Crystal record: BaCoP2O7 (P-1)

The starting structure is Materials Project mp-19278.

VASP relaxed the atoms and the lattice in PBE+U, with PBE PAW potentials (O, P, Co, Ba_sv_GW), a 520 eV cutoff, Gaussian smearing of 0.05 eV, U = 3.32 eV on Co d and 4×3×3 k-points along the computed cell's own vectors. r2SCAN was run once at that geometry, with no U, from the same starting spins. The spins are collinear and spin–orbit coupling is left out, so no moment has an orbital part. An atom's moment is the part within a sphere round it, so the atoms' moments needn't add up to the cell's. In a test, such moments on V to Ni lay typically 0.2 to 0.4 μB from measured ordered moments. In a test, a search of spin orders like the one below ended with antiparallel spins for three in four known antiferromagnets, and with parallel ones for seven in eight ferromagnets.

Computing times, on virtual CPUs of a shared server
Method | k-points | Work | Runs | Total CPU time
PBE+U (VASP) | 4×3×3 | 1 cell of 22 atoms, relaxed | 3 | 2.7 h
r2SCAN (VASP) | 4×3×3 | 1 cell of 22 atoms, fixed geometry | 1 | 86 min
A total includes any relaxation, mostly from another method's geometry, and further runs for band edges, spin states, other properties or references, whose cells and meshes can differ.

The PBE+U formation energy is against the pure elements, each relaxed by the same method but with no U on Co. It includes the fitted corrections of Wang et al. (2021) that the Materials Project uses: −0.687 eV for each O and −1.638 eV for each Co. In a test on known compounds, such values lay typically 0.05 eV per atom from measured enthalpies, and over 0.18 in one case of ten. It doesn't show whether the crystal is stable against other compounds.

The crystal is triclinic (P-1). Its 22-atom cell in JSON:
{"lattice_angstrom": [[5.3703, -0.022, -0.0379], [-0.5428, 7.5353, 0.0041], [-0.2813, -1.754, 7.4524]], "species": ["O", "O", "O", "O", "O", "O", "O", "O", "O", "O", "O", "O", "O", "O", "P", "P", "P", "P", "Co", "Co", "Ba", "Ba"], "fractional": [[0.207, 0.0337, 0.2475], [0.0839, 0.3888, 0.7982], [0.7015, 0.8495, 0.0794], [0.5604, 0.3796, 0.7951], [0.4354, 0.7252, 0.6079], [0.5646, 0.2748, 0.3921], [0.271, 0.1304, 0.5849], [0.1077, 0.3488, 0.4091], [0.793, 0.9663, 0.7525], [0.4396, 0.6204, 0.2049], [0.8923, 0.6512, 0.5909], [0.2985, 0.1505, 0.9206], [0.729, 0.8696, 0.4151], [0.9161, 0.6112, 0.2018], [0.3057, 0.2679, 0.7832], [0.6943, 0.7321, 0.2168], [0.2924, 0.1952, 0.3971], [0.7076, 0.8048, 0.6029], [0.8085, 0.3862, 0.6034], [0.1915, 0.6138, 0.3966], [0.1986, 0.7802, 0.935], [0.8014, 0.2198, 0.065]]}

Spin moments in μB, in the same order of atoms:
PBE+U: 0.01 0.03 0.01 0.03 0.03 0.03 0.00 0.05 0.01 0.03 0.05 0.01 0.00 0.03 0.00 0.00 0.00 0.00 2.75 2.75 0.00 0.00
r2SCAN: 0.01 0.04 0.01 0.04 0.04 0.04 0.00 0.07 0.01 0.04 0.07 0.01 0.00 0.04 0.00 0.00 0.00 0.00 2.71 2.71 0.00 0.00

Property | Method and value
Net spin moment of the 22-atom cell | PBE+U gives 6.00 μB, r2SCAN gives 6.00 μB
Formation energy | PBE+U gives −2.776 eV/atom
Volume | PBE+U gives 13.70 Å³ per atom

In PBE+U the state given has parallel spins, and a gap at the computed k-points. Its spins started with sizes of 4 μB on Co. The crystal was first relaxed from a start with parallel spins, and one other pattern of signs was then tried at that geometry. The first state is the one given. The other had antiparallel spins that cancel, and lay within 1 meV per atom of Co of it, above or below. So small a difference leaves the true order open. The relaxation kept the symmetry of the atoms and their starting spins. Any distortions of under 0.02 Å were then averaged out.